Crystal record: CrMo5N6 (P-3m1)

CrMo5N6 was derived from WMo5N6 (P-3m1; itself made from MoN by substitution) by replacing W by Cr.

Method
We optimised the atoms and lattice with plane-wave PBE in Quantum ESPRESSO, keeping the symmetry. For comparison we relaxed it with the machine-learned potential PET-OMat-S.

Computing times, on virtual CPUs of a shared server
Method | k-points | One run
PBE (Quantum ESPRESSO) | 14×14×2 | 4.5 min on 8 CPUs
PET-OMat-S | n/a | under 1 s on 1 CPU
One run is the wall time to compute the 12-atom cell from scratch, at fixed geometry with those k-points, plus any analysis of its bands, orbitals and charges, which differs between methods.

A machine-learned potential finds that this structure, once disturbed, distorts and gains at least 10 meV per atom. The density of states is a broadened average over interpolated bands, and can be 20% or more from the value at the Fermi level itself. The properties listed below are for a state with no moment on Cr.

Structure
The crystal is trigonal, P-3m1 (No. 164), with a = 2.837 Å, c = 16.766 Å. Its sites are N 2d (2/3, 1/3, 0.0739), 2d (1/3, 2/3, 0.2446), 2d (2/3, 1/3, 0.4149); Mo 2c (0, 0, 0.1593), 2c (0, 0, 0.3299), 1b (0, 0, 1/2); Cr 1a (0, 0, 0).

Properties
Property | Method and value
Formation energy (eV/atom) | PBE gives −0.425, PET-OMat-S gives −0.496
Volume per atom (Å³) | PBE gives 9.74, PET-OMat-S gives 9.80
Bulk modulus (GPa) | PET-OMat-S gives 316
Density of states within 0.4 eV of E_F (states/eV per atom) | PBE gives 0.56

It has no band gap in PBE, and the states at the Fermi level are mainly Mo d and Cr d.

Stability
At 0 K, PET-OMat-S finds it unstable, with imaginary vibration in a supercell of 48 atoms (down to 137i cm⁻¹).